Relaxed structures: Ba3CaMg2

In Ba3CaMg2, a fraction x of the Ba atoms was replaced by Eu. Every composition used one cell of 12 atoms with 6 of these sites, and the atoms and the lattice relaxed.

Ba3CaMg2 (P4/mmm), relaxed in PBEsol:
{"group": "P4/mmm", "cell": {"a": 4.252, "c": 14.218}, "sites": [["Ba", "1a", 0, 0, 0], ["Ba", "2g", 0, 0, 0.3034], ["Ca", "1d", 0.5, 0.5, 0.5], ["Mg", "2h", 0.5, 0.5, 0.1544]]}

Ba3CaMg2 (P4/mmm), relaxed in HSE06:
{"group": "P4/mmm", "cell": {"a": 4.371, "c": 14.651}, "sites": [["Ba", "1a", 0, 0, 0], ["Ba", "2g", 0, 0, 0.3003], ["Ca", "1d", 0.5, 0.5, 0.5], ["Mg", "2h", 0.5, 0.5, 0.1534]]}

Ba3CaMg2 (P4/mmm), relaxed in HISS:
{"group": "P4/mmm", "cell": {"a": 4.382, "c": 14.703}, "sites": [["Ba", "1a", 0, 0, 0], ["Ba", "2g", 0, 0, 0.2996], ["Ca", "1d", 0.5, 0.5, 0.5], ["Mg", "2h", 0.5, 0.5, 0.1528]]}

Ba2EuCaMg2 (I4/mmm), spin-polarized, not the ground state, relaxed in r2SCAN:
{"group": "I4/mmm", "cell": {"a": 6.047, "c": 28.148}, "sites": [["Ba", "2a", 0, 0, 0], ["Ba", "2b", 0, 0, 0.5], ["Ba", "4e", 0, 0, 0.3451], ["Ca", "4d", 0, 0.5, 0.25], ["Eu", "4e", 0, 0, 0.1509], ["Mg", "8g", 0, 0.5, 0.0825]]}

Ba2EuCaMg2 (I4/mmm), spin-polarized, not the ground state, relaxed in HSE06:
{"group": "I4/mmm", "cell": {"a": 6.069, "c": 28.761}, "sites": [["Ba", "2a", 0, 0, 0], ["Ba", "2b", 0, 0, 0.5], ["Ba", "4e", 0, 0, 0.3475], ["Ca", "4d", 0, 0.5, 0.25], ["Eu", "4e", 0, 0, 0.1505], ["Mg", "8g", 0, 0.5, 0.0805]]}

Ba2EuCaMg2 (I4/mmm), spin-polarized, not the ground state, relaxed in HISS:
{"group": "I4/mmm", "cell": {"a": 6.089, "c": 28.891}, "sites": [["Ba", "2a", 0, 0, 0], ["Ba", "2b", 0, 0, 0.5], ["Ba", "4e", 0, 0, 0.348], ["Ca", "4d", 0, 0.5, 0.25], ["Eu", "4e", 0, 0, 0.15], ["Mg", "8g", 0, 0.5, 0.08]]}

Ba3Eu3Ca2Mg4 (I4/mmm), spin-polarized, not the ground state, relaxed in r2SCAN:
{"group": "I4/mmm", "cell": {"a": 5.957, "c": 28.099}, "sites": [["Ba", "2b", 0, 0, 0.5], ["Ba", "4e", 0, 0, 0.1496], ["Ca", "4d", 0, 0.5, 0.25], ["Eu", "2a", 0, 0, 0], ["Eu", "4e", 0, 0, 0.3514], ["Mg", "8g", 0, 0.5, 0.0756]]}

Ba3Eu3Ca2Mg4 (I4/mmm), spin-polarized, not the ground state, relaxed in HSE06:
{"group": "I4/mmm", "cell": {"a": 6.026, "c": 28.447}, "sites": [["Ba", "2b", 0, 0, 0.5], ["Ba", "4e", 0, 0, 0.1488], ["Ca", "4d", 0, 0.5, 0.25], ["Eu", "2a", 0, 0, 0], ["Eu", "4e", 0, 0, 0.3511], ["Mg", "8g", 0, 0.5, 0.0758]]}

Ba3Eu3Ca2Mg4 (I4/mmm), spin-polarized, not the ground state, relaxed in HISS:
{"group": "I4/mmm", "cell": {"a": 6.05, "c": 28.566}, "sites": [["Ba", "2b", 0, 0, 0.5], ["Ba", "4e", 0, 0, 0.1484], ["Ca", "4d", 0, 0.5, 0.25], ["Eu", "2a", 0, 0, 0], ["Eu", "4e", 0, 0, 0.3516], ["Mg", "8g", 0, 0.5, 0.0754]]}

BaEu5Ca2Mg4 (I4/mmm), spin-polarized, relaxed in r2SCAN:
{"group": "I4/mmm", "cell": {"a": 5.914, "c": 26.04}, "sites": [["Ba", "2b", 0, 0, 0.5], ["Ca", "4d", 0, 0.5, 0.25], ["Eu", "2a", 0, 0, 0], ["Eu", "4e", 0, 0, 0.152], ["Eu", "4e", 0, 0, 0.3439], ["Mg", "8g", 0, 0.5, 0.0844]]}

Eu3CaMg2 (P4/mmm), spin-polarized, relaxed in PBEsol:
{"group": "P4/mmm", "cell": {"a": 3.907, "c": 13.27}, "sites": [["Ca", "1d", 0.5, 0.5, 0.5], ["Eu", "1a", 0, 0, 0], ["Eu", "2g", 0, 0, 0.3], ["Mg", "2h", 0.5, 0.5, 0.1501]]}

Eu3CaMg2 (P4/mmm), spin-polarized, relaxed in r2SCAN:
{"group": "P4/mmm", "cell": {"a": 3.988, "c": 13.909}, "sites": [["Ca", "1d", 0.5, 0.5, 0.5], ["Eu", "1a", 0, 0, 0], ["Eu", "2g", 0, 0, 0.2951], ["Mg", "2h", 0.5, 0.5, 0.1465]]}
